Relaxed structures: TaGe2

The amount of Ni in TaGe2 was varied, by putting it in place of one Ge atom (site 2 of 2) in cells of 27 and 9 atoms. In each cell the atoms and the lattice relaxed.

TaGe2 (P6222), relaxed in r2SCAN+SOC:
{"group": "P6_222", "cell": {"a": 4.966, "c": 6.752}, "sites": [["Ge", "6i", 0.1637, 0.3275, 0], ["Ta", "3c", 0, 0.5, "2/3"]]}

TaGe2 (P6222), relaxed in HSE03:
{"group": "P6_222", "cell": {"a": 4.964, "c": 6.75}, "sites": [["Ge", "6i", 0.1637, 0.3274, 0], ["Ta", "3c", 0, 0.5, "2/3"]]}

Ni substituting for Ge (site 2 of 2) in TaGe2 (P6222), 5.56% Ni, relaxed in r2SCAN:
27
Lattice="-2.4703 -4.2787 -6.7756 -4.9368 0.0119 6.7664 -2.4787 4.2695 -6.7664" pbc="T T T"
Ge -6.128 -0.7 -9.058
Ta -3.704 -2.137 -9.046
Ge -3.733 0.734 -8.985
Ge -4.944 -1.393 -6.785
Ta -7.422 -0.031 -6.847
Ge -2.463 2.878 -6.716
Ge -5.038 1.35 -6.647
Ge -3.676 -3.566 -4.53
Ta -6.161 -2.151 -4.52
Ge -8.466 -0.579 -4.483
Ge -3.892 -0.607 -4.516
Ni -6.18 0.714 -4.516
Ta -3.689 2.13 -4.512
Ge -6.159 -0.593 -2.385
Ge -6.196 -3.587 -2.316
Ta -3.69 -2.143 -2.261
Ge -1.207 -0.707 -2.238
Ge -3.738 0.697 -2.247
Ta -6.155 2.162 -2.185
Ge -7.4 -2.87 -0.028
Ge -4.974 -1.415 -0.047
Ta -7.398 -0.002 -0.005
Ta -2.473 -0.005 0.014
Ge -4.929 1.376 0.026
Ge -3.725 -0.93 2.217
Ta -6.216 -2.103 2.25
Ge -6.158 0.697 2.265

Ni substituting for Ge (site 2 of 2) in TaGe2 (P6222), 5.56% Ni, relaxed in PBEsol:
27
Lattice="-2.4559 -4.2538 -6.7615 -4.9078 0.0119 6.7522 -2.4642 4.2443 -6.7522" pbc="T T T"
Ta -3.683 -2.126 -9.026
Ge -6.098 -0.697 -9.037
Ge -3.71 0.732 -8.965
Ge -4.914 -1.392 -6.772
Ta -7.377 -0.029 -6.825
Ge -2.449 2.853 -6.704
Ge -5.006 1.346 -6.633
Ge -3.657 -3.544 -4.52
Ta -6.126 -2.138 -4.515
Ge -8.424 -0.584 -4.474
Ge -3.863 -0.607 -4.507
Ni -6.147 0.711 -4.507
Ta -3.669 2.118 -4.499
Ge -6.126 -0.593 -2.38
Ge -6.153 -3.562 -2.309
Ta -3.668 -2.13 -2.256
Ge -1.202 -0.705 -2.234
Ge -3.709 0.696 -2.242
Ta -6.121 2.147 -2.189
Ge -7.356 -2.851 -0.027
Ge -4.946 -1.409 -0.049
Ta -7.355 -0.003 -0.005
Ta -2.458 -0.004 0.012
Ge -4.902 1.374 0.023
Ta -6.175 -2.094 2.246
Ge -3.7 -0.913 2.213
Ge -6.124 0.695 2.259

Ni substituting for Ge (site 2 of 2) in TaGe2 (P6222), 5.56% Ni, relaxed in r2SCAN+SOC:
27
Lattice="-2.4694 -4.2771 -6.7768 -4.9356 0.0119 6.7678 -2.4781 4.2684 -6.7678" pbc="T T T"
Ge -6.126 -0.699 -9.06
Ta -3.704 -2.137 -9.048
Ge -3.733 0.734 -8.986
Ge -4.943 -1.391 -6.786
Ta -7.42 -0.029 -6.849
Ge -2.463 2.879 -6.717
Ge -5.037 1.35 -6.646
Ge -3.674 -3.565 -4.531
Ta -6.158 -2.154 -4.522
Ge -8.458 -0.576 -4.483
Ge -3.894 -0.604 -4.517
Ni -6.178 0.714 -4.517
Ta -3.684 2.13 -4.512
Ge -6.158 -0.592 -2.387
Ge -6.196 -3.586 -2.317
Ta -3.689 -2.142 -2.261
Ge -1.208 -0.707 -2.238
Ge -3.738 0.697 -2.248
Ta -6.155 2.161 -2.184
Ge -7.398 -2.868 -0.028
Ge -4.972 -1.413 -0.048
Ta -7.395 -0.001 -0.005
Ta -2.472 -0.003 0.014
Ge -4.928 1.375 0.027
Ge -3.722 -0.935 2.217
Ta -6.215 -2.102 2.251
Ge -6.156 0.697 2.265

Ni substituting for Ge (site 2 of 2) in TaGe2 (P6222), 5.56% Ni, relaxed in HSE03:
27
Lattice="-2.4694 -4.277 -6.7757 -4.9345 0.0115 6.7666 -2.4772 4.2676 -6.7666" pbc="T T T"
Ge -6.121 -0.698 -9.06
Ta -3.7 -2.133 -9.046
Ge -3.729 0.736 -8.982
Ta -7.42 -0.041 -6.854
Ge -4.943 -1.394 -6.785
Ge -2.462 2.874 -6.715
Ge -5.037 1.348 -6.643
Ge -3.676 -3.564 -4.531
Ta -6.162 -2.156 -4.521
Ge -8.461 -0.576 -4.484
Ge -3.897 -0.603 -4.516
Ni -6.181 0.716 -4.516
Ta -3.684 2.135 -4.512
Ge -6.156 -0.591 -2.39
Ge -6.19 -3.584 -2.317
Ta -3.682 -2.139 -2.262
Ge -1.203 -0.704 -2.237
Ge -3.734 0.699 -2.248
Ta -6.145 2.167 -2.178
Ge -4.972 -1.418 -0.05
Ge -7.397 -2.874 -0.028
Ta -7.394 -0.01 -0.004
Ta -2.473 -0.008 0.014
Ge -4.926 1.37 0.027
Ge -3.725 -0.932 2.219
Ta -6.223 -2.097 2.25
Ge -6.156 0.698 2.265

Ni substituting for Ge (site 2 of 2) in TaGe2 (P6222), 5.56% Ni, relaxed in HSE06:
27
Lattice="-2.4669 -4.2727 -6.7675 -4.9297 0.0112 6.7587 -2.4745 4.2636 -6.7587" pbc="T T T"
Ta -3.695 -2.13 -9.035
Ge -6.113 -0.697 -9.049
Ge -3.725 0.734 -8.971
Ge -4.938 -1.393 -6.776
Ta -7.413 -0.042 -6.847
Ge -2.459 2.872 -6.708
Ge -5.031 1.346 -6.634
Ge -3.672 -3.562 -4.525
Ta -6.156 -2.155 -4.515
Ge -8.453 -0.575 -4.479
Ge -3.895 -0.601 -4.511
Ni -6.175 0.715 -4.511
Ta -3.68 2.134 -4.507
Ge -6.149 -0.591 -2.387
Ge -6.185 -3.581 -2.314
Ta -3.677 -2.136 -2.259
Ge -1.201 -0.703 -2.235
Ge -3.731 0.698 -2.245
Ta -6.138 2.166 -2.175
Ge -4.967 -1.416 -0.05
Ge -7.39 -2.873 -0.028
Ta -7.386 -0.011 -0.003
Ta -2.471 -0.01 0.014
Ge -4.921 1.367 0.027
Ta -6.219 -2.095 2.248
Ge -3.722 -0.93 2.216
Ge -6.149 0.697 2.263

Ni substituting for Ge (site 2 of 2) in TaGe2 (P6222), 16.7% Ni, relaxed in r2SCAN:
9
Lattice="4.905 -0.0296 0.0134 -2.4782 4.233 0.0134 0.0178 0.0309 6.8014" pbc="T T T"
Ge 2.405 2.808 0.027
Ge -0.069 1.328 0.113
Ni 3.701 0.679 2.281
Ta 1.217 2.114 2.281
Ge -1.188 3.502 2.281
Ge 1.254 3.619 4.448
Ge 1.209 0.738 4.534
Ta -1.216 2.15 4.599
Ta -0.013 4.233 6.764

Ni substituting for Ge (site 2 of 2) in TaGe2 (P6222), 16.7% Ni, relaxed in PBEsol:
9
Lattice="4.8748 -0.027 0.0127 -2.4607 4.2082 0.0127 0.0167 0.029 6.7858" pbc="T T T"
Ge -0.069 1.323 0.112
Ni 3.676 0.678 2.275
Ta 1.21 2.102 2.275
Ge -1.187 3.486 2.275
Ge 1.245 3.598 4.438
Ge 1.208 0.737 4.532
Ta -1.203 2.135 4.579
Ge 2.408 2.815 6.803
Ta -0.009 4.204 6.756

Ni substituting for Ge (site 2 of 2) in TaGe2 (P6222), 16.7% Ni, relaxed in r2SCAN+SOC:
9
Lattice="4.9034 -0.0288 0.0139 -2.4766 4.232 0.0139 0.0185 0.0321 6.8021" pbc="T T T"
Ge 2.405 2.809 0.028
Ge -0.068 1.327 0.114
Ni 3.702 0.679 2.281
Ta 1.217 2.114 2.281
Ge -1.189 3.503 2.281
Ge 1.256 3.62 4.449
Ge 1.209 0.738 4.535
Ta -1.215 2.15 4.6
Ta -0.011 4.234 6.765

Ni substituting for Ge (site 2 of 2) in TaGe2 (P6222), 16.7% Ni, relaxed in HSE03:
9
Lattice="4.9091 -0.0372 0.0168 -2.4868 4.2328 0.0168 0.0225 0.039 6.8091" pbc="T T T"
Ge 2.398 2.794 0.032
Ge -0.071 1.321 0.119
Ni 3.694 0.682 2.286
Ta 1.21 2.115 2.286
Ge -1.183 3.498 2.286
Ge 1.216 0.748 4.54
Ge 1.258 3.622 4.454
Ta -1.213 2.161 4.618
Ta -0.018 4.23 6.764

Ni substituting for Ge (site 2 of 2) in TaGe2 (P6222), 16.7% Ni, relaxed in HSE06:
9
Lattice="4.9051 -0.0385 0.0174 -2.4859 4.2287 0.0174 0.0233 0.0404 6.8036" pbc="T T T"
Ge 2.395 2.79 0.034
Ge -0.07 1.319 0.119
Ni 3.692 0.68 2.285
Ta 1.206 2.115 2.285
Ge -1.184 3.495 2.285
Ge 1.216 0.748 4.536
Ge 1.258 3.618 4.452
Ta -1.211 2.16 4.616
Ta -0.019 4.226 6.758
